Relaxed structures: NiAgIn

Films of NiAgIn with (11-20) faces were cut to different thicknesses. Each has the bulk's composition, and bare surfaces. The in-plane lattice was held at the bulk's, and all atoms relaxed.

NiAgIn (P3m1), relaxed in r2SCAN (VASP):
{"group": "P3m1", "cell": {"a": 4.46, "c": 5.579}, "sites": [["Ag", "1a", 0, 0, 0.5161], ["Ag", "1b", "1/3", "2/3", 0.326], ["In", "1b", "1/3", "2/3", 0.8177], ["In", "1c", "2/3", "1/3", 0.1599], ["Ni", "1a", 0, 0, 0.9981], ["Ni", "1c", "2/3", "1/3", 0.6822]]}

The (11-20) surface of NiAgIn (P3m1), 4.4 Å film, relaxed in r2SCAN (VASP):
12
Lattice="5.5793 0 0 0 7.7248 0 0 0 15.2154" pbc="T T F"
In 4.6 6.127 6.261
Ag 3.802 1.158 6.361
In 1.06 1.478 6.353
Ag 2.714 3.981 6.396
Ni 1.78 6.653 6.678
Ni 5.571 3.776 7.059
Ni 5.571 7.639 8.156
Ni 1.78 2.791 8.538
Ag 2.714 0.119 8.819
Ag 3.802 5.021 8.854
In 1.06 5.341 8.862
In 4.6 2.265 8.954

The (11-20) surface of NiAgIn (P3m1), 4.4 Å film, relaxed in PBEsol (VASP):
12
Lattice="5.5238 0 0 0 7.6735 0 0 0 15.2154" pbc="T T F"
In 4.543 6.108 6.258
Ag 3.776 1.194 6.393
In 1.052 1.445 6.357
Ag 2.688 3.951 6.423
Ni 1.769 6.577 6.688
Ni 5.505 3.746 7.035
Ni 5.505 7.583 8.181
Ni 1.769 2.74 8.527
Ag 2.688 0.114 8.793
Ag 3.776 5.031 8.822
In 1.052 5.282 8.859
In 4.543 2.272 8.957

The (11-20) surface of NiAgIn (P3m1), 6.6 Å film, relaxed in r2SCAN (VASP):
18
Lattice="5.5793 0 0 0 7.7248 0 0 0 17.4308" pbc="T T F"
Ag 3.749 1.084 6.242
In 4.811 6.198 6.161
In 0.966 1.334 6.461
Ag 2.736 3.886 6.571
Ni 1.944 6.576 6.632
Ni 5.577 3.786 6.901
Ni 0.001 0.038 8.715
Ag 2.708 0.203 8.715
In 4.31 2.48 8.715
Ni 1.468 2.649 8.715
In 1.086 5.301 8.715
Ag 3.865 5.397 8.715
Ni 5.577 3.786 10.53
Ni 1.944 6.576 10.799
Ag 2.736 3.886 10.86
In 0.966 1.334 10.97
Ag 3.749 1.084 11.188
In 4.811 6.198 11.27

The (11-20) surface of NiAgIn (P3m1), 6.6 Å film, relaxed in PBEsol (VASP):
18
Lattice="5.5238 0 0 0 7.6735 0 0 0 17.4308" pbc="T T F"
In 4.757 6.163 6.183
Ag 3.735 1.095 6.285
In 0.977 1.321 6.467
Ag 2.705 3.857 6.59
Ni 1.947 6.518 6.642
Ni 5.511 3.754 6.893
Ni 5.494 0.037 8.715
Ag 2.664 0.202 8.715
In 4.247 2.48 8.715
Ni 1.442 2.628 8.715
In 1.069 5.257 8.715
Ag 3.82 5.368 8.715
Ni 5.511 3.754 10.537
Ag 2.705 3.857 10.841
Ni 1.947 6.518 10.789
In 0.977 1.321 10.963
Ag 3.735 1.095 11.146
In 4.757 6.163 11.248

The (11-20) surface of NiAgIn (P3m1), 8.9 Å film, relaxed in r2SCAN (VASP):
24
Lattice="5.5793 0 0 0 7.7248 0 0 0 19.6463" pbc="T T F"
In 5.005 6.142 5.928
Ag 3.763 0.916 6.342
Ag 2.737 3.772 6.485
In 0.965 1.202 6.583
Ni 2.094 6.513 6.563
Ni 0.063 3.767 6.84
Ag 3.877 5.409 8.434
In 4.314 2.538 8.647
Ni 1.448 2.704 8.693
In 1.068 5.372 8.657
Ag 2.649 0.178 8.887
Ni 5.492 0.11 9.07
Ni 5.492 3.973 10.577
Ag 2.649 4.041 10.759
In 1.068 1.51 10.989
In 4.314 6.4 10.999
Ni 1.448 6.566 10.953
Ag 3.877 1.547 11.212
Ni 0.063 7.63 12.806
Ni 2.094 2.651 13.083
In 0.965 5.064 13.064
Ag 2.737 7.634 13.161
Ag 3.763 4.778 13.304
In 5.005 2.279 13.718

The (11-20) surface of NiAgIn (P3m1), 8.9 Å film, relaxed in PBEsol (VASP):
24
Lattice="5.5238 0 0 0 7.6735 0 0 0 19.6463" pbc="T T F"
In 4.951 6.119 5.974
Ag 3.75 0.946 6.383
Ag 2.697 3.746 6.521
In 0.98 1.2 6.588
Ni 2.11 6.474 6.59
Ni 0.032 3.727 6.844
Ag 3.84 5.368 8.45
In 4.252 2.529 8.671
Ni 1.421 2.672 8.712
In 1.059 5.313 8.657
Ag 2.619 0.172 8.89
Ni 5.432 0.102 9.043
Ni 5.432 3.938 10.603
Ag 2.619 4.008 10.757
Ni 1.421 6.509 10.934
In 1.059 1.476 10.99
In 4.252 6.366 10.976
Ag 3.84 1.531 11.196
Ni 0.032 7.563 12.802
Ni 2.11 2.637 13.056
In 0.98 5.037 13.058
Ag 2.697 7.583 13.125
Ag 3.75 4.783 13.264
In 4.951 2.282 13.673
